Relaxed structures: Mg2HfO4

Hydrostatic pressure was applied to Mg2HfO4. The atoms and the lattice relaxed at each pressure.

Mg2HfO4 (Fd-3m), relaxed in r2SCAN (VASP):
{"group": "Fd-3m", "origin": 2, "cell": {"a": 8.582}, "sites": [["Hf", "8b", 0.125, 0.125, 0.625], ["Mg", "16c", 0, 0, 0], ["O", "32e", 0.0067, 0.0067, 0.2433]]}

Mg2HfO4 (Fd-3m), relaxed in PBEsol (VASP):
{"group": "Fd-3m", "origin": 2, "cell": {"a": 8.59}, "sites": [["Hf", "8b", 0.125, 0.125, 0.625], ["Mg", "16c", 0, 0, 0], ["O", "32e", 0.0065, 0.0065, 0.2435]]}

Mg2HfO4 (Fd-3m), at 4 GPa, relaxed in r2SCAN (VASP):
{"group": "Fd-3m", "origin": 2, "cell": {"a": 8.515}, "sites": [["Hf", "8b", 0.125, 0.125, 0.625], ["Mg", "16c", 0, 0, 0], ["O", "32e", 0.0071, 0.0071, 0.2429]]}

Mg2HfO4 (Fd-3m), at 4 GPa, relaxed in PBEsol (VASP):
{"group": "Fd-3m", "origin": 2, "cell": {"a": 8.521}, "sites": [["Hf", "8b", 0.125, 0.125, 0.625], ["Mg", "16c", 0, 0, 0], ["O", "32e", 0.007, 0.007, 0.243]]}

Mg2HfO4 (Fd-3m), at 8 GPa, relaxed in r2SCAN (VASP):
{"group": "Fd-3m", "origin": 2, "cell": {"a": 8.455}, "sites": [["Hf", "8b", 0.125, 0.125, 0.625], ["Mg", "16c", 0, 0, 0], ["O", "32e", 0.0074, 0.0074, 0.2426]]}

Mg2HfO4 (Fd-3m), at 8 GPa, relaxed in PBEsol (VASP):
{"group": "Fd-3m", "origin": 2, "cell": {"a": 8.458}, "sites": [["Hf", "8b", 0.125, 0.125, 0.625], ["Mg", "16c", 0, 0, 0], ["O", "32e", 0.0074, 0.0074, 0.2426]]}

Mg2HfO4 (Fd-3m), at 12 GPa, relaxed in r2SCAN (VASP):
{"group": "Fd-3m", "origin": 2, "cell": {"a": 8.4}, "sites": [["Hf", "8b", 0.125, 0.125, 0.625], ["Mg", "16c", 0, 0, 0], ["O", "32e", 0.0078, 0.0078, 0.2422]]}

Mg2HfO4 (Fd-3m), at 12 GPa, relaxed in PBEsol (VASP):
{"group": "Fd-3m", "origin": 2, "cell": {"a": 8.401}, "sites": [["Hf", "8b", 0.125, 0.125, 0.625], ["Mg", "16c", 0, 0, 0], ["O", "32e", 0.0077, 0.0077, 0.2423]]}

Mg2HfO4 (Fd-3m), at 16 GPa, relaxed in r2SCAN (VASP):
{"group": "Fd-3m", "origin": 2, "cell": {"a": 8.349}, "sites": [["Hf", "8b", 0.125, 0.125, 0.625], ["Mg", "16c", 0, 0, 0], ["O", "32e", 0.0081, 0.0081, 0.2419]]}

Mg2HfO4 (Fd-3m), at 16 GPa, relaxed in PBEsol (VASP):
{"group": "Fd-3m", "origin": 2, "cell": {"a": 8.348}, "sites": [["Hf", "8b", 0.125, 0.125, 0.625], ["Mg", "16c", 0, 0, 0], ["O", "32e", 0.008, 0.008, 0.242]]}
